InGa3N3Sb (Cm)

This crystal was modelled from InGa3N3P (Cm; itself made from GaN by substitution) by replacing P by Sb.

How was it computed?
We optimised the atoms and lattice with plane-wave r2SCAN in VASP, keeping the symmetry. For comparison we relaxed it with PBEsol (VASP) and the machine-learned potential MACE-MPA-0.

Computing times, on virtual CPUs of a shared Intel Xeon server
Method | k-points | One run
r2SCAN (VASP) | 11×8×11 | 3.4 min on 12 CPUs
PBEsol (VASP) | 11×8×11 | 3.6 min on 6 CPUs
TPSS (VASP) | 11×8×11 | 5.1 min on 8 CPUs
MACE-MPA-0 | n/a | under 1 s on 1 CPU
One run is the wall time to compute the 8-atom cell from scratch, at fixed geometry with those k-points, plus any analysis of its bands, orbitals and charges, which differs between methods.

An atom moved by 1.2 Å as the cell relaxed, so its bonds may not be those that it was built with. The cell's proportions changed by 27% as it relaxed. The density of states is a broadened average over interpolated bands, and can be 20% or more from the value at the Fermi level itself.

Where are the atoms?
data_InGa3N3Sb
_symmetry_space_group_name_H-M 'Cm'
_symmetry_Int_Tables_number 8
_cell_length_a 15.128
_cell_length_b 3.402
_cell_length_c 6.318
_cell_angle_alpha 90
_cell_angle_beta 113.07
_cell_angle_gamma 90
loop_
_atom_site_label
_atom_site_fract_x
_atom_site_fract_y
_atom_site_fract_z
N1 0.674 0 0.2991
N2 0.0285 0 0.3711
N3 0.1725 0 0.8544
Sb1 0.4199 0 0.7838
Ga1 0.0281 0 0.6652
Ga2 0.6897 0 0.0191
Ga3 0.53 0 0.2294
In1 0.2073 0 0.5279

What does the calculation predict?
Formation energy (eV/atom): r2SCAN gives −0.070, PBEsol gives −0.029, MACE-MPA-0 gives −0.025
Volume per atom (Å³): r2SCAN gives 18.70, PBEsol gives 18.54, MACE-MPA-0 gives 19.23
Bulk modulus (GPa): MACE-MPA-0 gives 42
Density of states at E_F (states/eV per atom): r2SCAN gives 0.19, PBEsol gives 0.19

It has no band gap in r2SCAN. With 15×10×15 k-points in place of 11×8×11, r2SCAN gives a density of states at E_F of 0.15 states/eV per atom. The tight-binding model GFN1-xTB has no result, as it relaxes the crystal to another structure.

What is known of its stability?
At 0 K, MACE-MPA-0 finds a vibration that is very soft or unstable.